DyCr4Zn3O12 (Im-3)

The starting structure is that of YFe4Cu3O12 (Im-3), with Y replaced by Dy, Fe replaced by Cr, and Cu replaced by Zn.

Method
VASP relaxed the atoms and the lattice in PBE+U, with PBE PAW potentials (O, Cr_pv, Zn, Dy_3), a 520 eV cutoff, Gaussian smearing of 0.05 eV, U = 3.7 eV on Cr d and 4×4×4 k-points along the computed cell's own vectors. r2SCAN was run once at that geometry, with no U, from the same starting spins. Its potential for Cr has the 3p shell in the core. The spins are collinear and spin–orbit coupling is left out, so no moment has an orbital part. An atom's moment is the part within a sphere round it, so the atoms' moments needn't add up to the cell's. In a test, such moments on V to Ni lay typically 0.2 to 0.4 μB from measured ordered moments. In a test, a search of spin orders like the one below ended with antiparallel spins for three in four known antiferromagnets, and with parallel ones for seven in eight ferromagnets.

Computing times, on virtual CPUs of a shared server
Method | k-points | Work | Runs | Total CPU time
PBE+U (VASP) | 4×4×4 | 1 cell of 20 atoms, relaxed | 6 | 96 min
r2SCAN (VASP) | 4×4×4 | 1 cell of 20 atoms, fixed geometry | 1 | 10 min
A total includes any relaxation, mostly from another method's geometry, and further runs for band edges, spin states, other properties or references, whose cells and meshes can differ.

The 4f electrons of Dy are frozen in the core, as in Dy³⁺, so no computed moment includes theirs. By Hund's rules the free ion has 10 μB, from spin and orbit together, and a crystal's field can lower that. In a metal, r2SCAN tends to overstate moments. The PBE+U formation energy is against the pure elements, each relaxed by the same method but with no U on Cr. It includes the fitted corrections of Wang et al. (2021) that the Materials Project uses: −0.687 eV for each O and −1.999 eV for each Cr. In a test on known compounds, such values lay typically 0.05 eV per atom from measured enthalpies, and over 0.18 in one case of ten. It doesn't show whether the crystal is stable against other compounds.

Structure
The crystal is cubic (Im-3). Its 20-atom cell in extended XYZ format, in Å:
20
Lattice="-3.7133 3.7133 3.7133 3.7133 -3.7133 3.7133 3.7133 3.7133 -3.7133" pbc="T T T"
O 5.236 0 1.347
O -1.523 3.713 2.366
O 1.523 3.713 2.366
O 2.191 0 1.347
O 0 1.347 5.236
O 3.713 2.366 -1.523
O 3.713 2.366 1.523
O 0 1.347 2.191
O 1.347 5.236 0
O 2.366 -1.523 3.713
O 2.366 1.523 3.713
O 1.347 2.191 0
Cr 1.857 -1.857 1.857
Cr 1.857 1.857 1.857
Cr 1.857 1.857 -1.857
Cr -1.857 1.857 1.857
Zn 0 3.713 0
Zn 3.713 0 0
Zn 0 0 3.713
Dy 0 0 0

Spin moments in μB, without the 4f electrons of Dy, in the same order of atoms:
PBE+U: −0.07 −0.07 −0.07 −0.07 −0.07 −0.07 −0.07 −0.07 −0.07 −0.07 −0.07 −0.07 2.43 2.43 2.43 2.43 0.01 0.01 0.01 −0.02
r2SCAN: −0.04 −0.04 −0.04 −0.04 −0.04 −0.04 −0.04 −0.04 −0.04 −0.04 −0.04 −0.04 2.31 2.31 2.31 2.31 0.01 0.01 0.01 −0.01

Results
Net spin moment of the 20-atom cell, without the 4f electrons of Dy: PBE+U gives 9.00 μB, r2SCAN gives 9.00 μB
Formation energy: PBE+U gives −2.167 eV/atom
Volume: PBE+U gives 10.24 Å³ per atom

In PBE+U the state given has parallel spins, and no gap or one of under 0.1 eV. Its spins started with sizes of 4 μB on Cr. The crystal was first relaxed from a start with parallel spins, and two other patterns of signs were then tried at that geometry. The first state is the one given. The nearest other had antiparallel spins that don't cancel, with a net moment of 5.00 μB for this cell, and lay 29 meV per atom of Cr above it. An order that wasn't tried may lie lower. The relaxation kept the symmetry of the atoms and their starting spins. Any distortions of under 0.02 Å were then averaged out.